Relaxed structures: Rh

In pure Rh, one Rh atom in 27 was replaced by Cu, Cd or Pt. All runs used one cell of 27 atoms, in which the atoms and the lattice relaxed.

Cd substituting for Rh in Rh (Fm-3m), 1 in 27, relaxed in PBEsol (Quantum ESPRESSO):
{"group": "Fm-3m", "cell": {"a": 11.398}, "sites": [["Cd", "4a", 0, 0, 0], ["Rh", "24e", 0, 0, 0.3326], ["Rh", "32f", 0.1668, 0.1668, 0.3332], ["Rh", "48h", 0, 0.169, 0.169]]}

Pt substituting for Rh in Rh (Fm-3m), 1 in 27, relaxed in PBEsol (Quantum ESPRESSO):
{"group": "Fm-3m", "cell": {"a": 11.364}, "sites": [["Pt", "4a", 0, 0, 0], ["Rh", "24e", 0, 0, 0.3335], ["Rh", "32f", 0.1666, 0.1666, 0.3334], ["Rh", "48h", 0, 0.1677, 0.1677]]}
